Crystal record: LiCa2AlSe4 (I-4)

LiCa2AlSe4 was modelled from LiCd2AlSe4 (I-4) by replacing Cd by Ca.

The geometry is from HSE06 (our DFT code, 420 eV cutoff) under symmetry constraints. Values from r2SCAN (our DFT code), the machine-learned potential PET-MAD-S 1.6 and rSCAN (GPAW) follow a separate relaxation.

Computing times, on virtual CPUs of a shared AMD EPYC server
Method | k-points | One run
HSE06 (our DFT code) | 4×4×4 | 80 s on 2 CPUs
r2SCAN (our DFT code) | 6×6×6 | 83 s on 1 CPU
rSCAN (GPAW) | 6×6×6 | not given
sX-LDA (VASP) | 3×3×3 | not given
PET-MAD-S 1.6 | n/a | under 1 s on 1 CPU
One run is the wall time to compute the 8-atom cell from scratch, at fixed geometry with those k-points, plus any analysis of its bands, orbitals and charges, which differs between methods. Semilocal runs correct the energies, forces and stresses of HSE06 (our DFT code) and sX-LDA (VASP) for a coarse k-mesh, and a single run's time leaves them out.

{"space_group": "I-4 (No. 82)", "abc_angstrom": [6.258, 6.258, 11.795], "angles": [90, 90, 90], "sites": [["Li", "2a", 0, 0, 0], ["Al", "2c", 0, 0.5, 0.25], ["Se", "8g", 0.2015, 0.2643, 0.1302], ["Ca", "2b", 0, 0, 0.5], ["Ca", "2d", 0.5, 0, 0.25]]}

Li has 4 Se at 2.59 Å; Ca has 4 Se at 2.83 to 2.87 Å; Al has 4 Se at 2.40 Å.

Property | Method and value
Band gap (eV) | HSE06 gives 3.82, r2SCAN gives 3.41, rSCAN gives 3.34
Formation energy (eV/atom) | HSE06 gives −1.564, r2SCAN gives −1.619, PET-MAD-S 1.6 gives −1.622, rSCAN gives −1.611
Volume per atom (Å³) | HSE06 gives 28.87, r2SCAN gives 28.71, PET-MAD-S 1.6 gives 28.73, rSCAN gives 28.76
Bulk modulus (GPa) | HSE06 gives 34, r2SCAN gives 33, PET-MAD-S 1.6 gives 35
Harmonic-mean electron mass (m_e) | HSE06 gives 0.306, r2SCAN gives 0.380, rSCAN gives 0.362
Harmonic-mean hole mass (m_e) | HSE06 gives 2.17, r2SCAN gives 2.02, rSCAN gives 2.01
Shear modulus (GPa) | HSE06 gives 9, r2SCAN gives 8, PET-MAD-S 1.6 gives 10

In HSE06 the gap is indirect.

At 0 K, PBEsol in our DFT code finds no imaginary vibration at the zone centre.